Relaxed structures: HfSc2Cu

Superlattices of HfSc2Cu and HfSc2Au were built with (100) interfaces. Each has n planes of Cu and then n of Au, and n was varied. Indices refer to the conventional cell of the ordered crystal (P4/mmm). Each stands free: its atoms and lattice relaxed, so the two kinds of layer share one in-plane lattice. The two pure crystals are given unstrained, in the same structure.

HfSc2Cu (P4/mmm), relaxed in BEEF-vdW (VASP):
{"group": "P4/mmm", "cell": {"a": 3.183, "c": 8.006}, "sites": [["Cu", "1b", 0, 0, 0.5], ["Hf", "1a", 0, 0, 0], ["Sc", "2h", 0.5, 0.5, 0.2806]]}

Hf2Sc4CuAu (Pmmm), 1 + 1 superlattice, relaxed in PBEsol (Quantum ESPRESSO):
{"group": "Pmmm", "cell": {"a": 3.17, "b": 6.343, "c": 7.928}, "sites": [["Au", "1c", 0, 0, 0.5], ["Cu", "1g", 0, 0.5, 0.5], ["Hf", "1a", 0, 0, 0], ["Hf", "1e", 0, 0.5, 0], ["Sc", "4v", 0.5, 0.2556, 0.2777]]}

Hf2Sc4CuAu (Pmmm), 1 + 1 superlattice, relaxed in BEEF-vdW (VASP):
{"group": "Pmmm", "cell": {"a": 3.218, "b": 6.435, "c": 8.093}, "sites": [["Au", "1c", 0, 0, 0.5], ["Cu", "1g", 0, 0.5, 0.5], ["Hf", "1a", 0, 0, 0], ["Hf", "1e", 0, 0.5, 0], ["Sc", "4v", 0.5, 0.2552, 0.274]]}

Hf2Sc4CuAu (Pmmm), 2 + 2 superlattice, relaxed in r2SCAN (VASP):
{"group": "Pmmm", "cell": {"a": 3.211, "b": 8.123, "c": 12.729}, "sites": [["Au", "2r", 0, 0.5, 0.128], ["Cu", "2r", 0, 0.5, 0.3767], ["Hf", "2q", 0, 0, 0.1273], ["Hf", "2q", 0, 0, 0.3771], ["Sc", "2o", 0.5, 0.2732, 0], ["Sc", "2p", 0.5, 0.2871, 0.5], ["Sc", "4v", 0.5, 0.2784, 0.2536]]}

Hf2Sc4CuAu (Pmmm), 2 + 2 superlattice, relaxed in PBEsol (Quantum ESPRESSO):
{"group": "Pmmm", "cell": {"a": 3.178, "b": 7.939, "c": 12.629}, "sites": [["Au", "2r", 0, 0.5, 0.1273], ["Cu", "2r", 0, 0.5, 0.3757], ["Hf", "2q", 0, 0, 0.128], ["Hf", "2q", 0, 0, 0.3775], ["Sc", "2o", 0.5, 0.27, 0], ["Sc", "2p", 0.5, 0.2858, 0.5], ["Sc", "4v", 0.5, 0.2761, 0.2539]]}

Hf2Sc4CuAu (Pmmm), 2 + 2 superlattice, relaxed in BEEF-vdW (VASP):
{"group": "Pmmm", "cell": {"a": 3.228, "b": 8.104, "c": 12.811}, "sites": [["Au", "2r", 0, 0.5, 0.1285], ["Cu", "2r", 0, 0.5, 0.3771], ["Hf", "2q", 0, 0, 0.1274], ["Hf", "2q", 0, 0, 0.3773], ["Sc", "2o", 0.5, 0.2667, 0], ["Sc", "2p", 0.5, 0.2813, 0.5], ["Sc", "4v", 0.5, 0.2721, 0.2539]]}

HfSc2Au (P4/mmm), relaxed in r2SCAN (VASP):
{"group": "P4/mmm", "cell": {"a": 3.225, "c": 8.205}, "sites": [["Au", "1b", 0, 0, 0.5], ["Hf", "1a", 0, 0, 0], ["Sc", "2h", 0.5, 0.5, 0.2737]]}

HfSc2Au (P4/mmm), relaxed in PBEsol (Quantum ESPRESSO):
{"group": "P4/mmm", "cell": {"a": 3.193, "c": 8.044}, "sites": [["Au", "1b", 0, 0, 0.5], ["Hf", "1a", 0, 0, 0], ["Sc", "2h", 0.5, 0.5, 0.2714]]}

HfSc2Au (P4/mmm), relaxed in BEEF-vdW (VASP):
{"group": "P4/mmm", "cell": {"a": 3.243, "c": 8.196}, "sites": [["Au", "1b", 0, 0, 0.5], ["Hf", "1a", 0, 0, 0], ["Sc", "2h", 0.5, 0.5, 0.2679]]}
